Mn2SbO4 (P-1)

The starting structure is that of Pd2BiO4 (P-1), with Pd replaced by Mn, and Bi replaced by Sb.

VASP relaxed the atoms and the lattice in PBE+U, with PBE PAW potentials (O, Mn_pv, Sb), a 520 eV cutoff, Gaussian smearing of 0.05 eV, U = 3.9 eV on Mn d and 4×5×4 k-points along the computed cell's own vectors. r2SCAN was run once at that geometry, with no U, from the same starting spins. The spins are collinear and spin–orbit coupling is left out, so no moment has an orbital part. An atom's moment is the part within a sphere round it, so the atoms' moments needn't add up to the cell's. In a test, such moments on V to Ni lay typically 0.2 to 0.4 μB from measured ordered moments. In a test, a search of spin orders like the one below ended with antiparallel spins for three in four known antiferromagnets, and with parallel ones for seven in eight ferromagnets.

Computing times, on virtual CPUs of a shared server
Method | k-points | Work | Runs | Total CPU time
PBE+U (VASP) | 4×5×4 | 1 cell of 14 atoms, relaxed | 10 | 2.3 h
r2SCAN (VASP) | 4×5×4 | 1 cell of 14 atoms, fixed geometry | 1 | 35 min
A total includes any relaxation, mostly from another method's geometry, and further runs for band edges, spin states, other properties or references, whose cells and meshes can differ.

The atoms moved far, or the cell changed much in shape, as it relaxed. So its bonds may not be those of the starting structure. The PBE+U formation energy is against the pure elements, each relaxed by the same method but with no U on Mn. It includes the fitted corrections of Wang et al. (2021) that the Materials Project uses: −0.687 eV for each O and −1.668 eV for each Mn. In a test on known compounds, such values lay typically 0.05 eV per atom from measured enthalpies, and over 0.18 in one case of ten. It doesn't show whether the crystal is stable against other compounds.

Property | Method and value
Net spin moment of the 14-atom cell | PBE+U gives 10.00 μB, r2SCAN gives 10.00 μB
Formation energy | PBE+U gives −1.806 eV/atom
Volume | PBE+U gives 15.49 Å³ per atom

In PBE+U the state given has antiparallel spins that don't cancel, and a gap at the computed k-points. Its spins started with sizes of 5 μB on Mn. The crystal was first relaxed from a start with parallel spins, and two other patterns of signs were then tried at that geometry. The lower lay 15 meV per atom of Mn below the first state, so it was relaxed in its turn and is the one given. The first had parallel spins, with a net moment of 18.00 μB for this cell. An order that wasn't tried may lie lower. The relaxation kept the symmetry of the atoms and their starting spins. Any distortions of under 0.02 Å were then averaged out.

The crystal is triclinic, P-1 (No. 2), with a = 6.226 Å, b = 6.277 Å, c = 6.433 Å, α = 69.4°, β = 68.7°, γ = 75.1°. These and the sites are of the conventional cell, and the computed one has 14 atoms.

Element | Site | Position | Spin moment in PBE+U (μB) | Spin moment in r2SCAN (μB)
O | 2i | 0.2143, 0.1912, 0.4526 | 0.00 | 0.00
O | 2i | 0.6704, 0.1248, 0.1738 | −0.03 | 0.00
O | 2i | 0.2249, 0.7187, 0.5357 | 0.06 | 0.06
O | 2i | 0.0029, 0.3613, 0.8882 | 0.03 | 0.05
Mn | 1a | 0, 0, 0 | 4.54 | 4.41
Mn | 1g | 0, 1/2, 1/2 | 4.60 | 4.51
Mn | 1f | 1/2, 0, 1/2 | 3.96 | 3.84
Mn | 1b | 0, 0, 1/2 | −3.77 | −3.58
Sb | 2i | 0.7168, 0.4527, 0.1470 | 0.02 | 0.02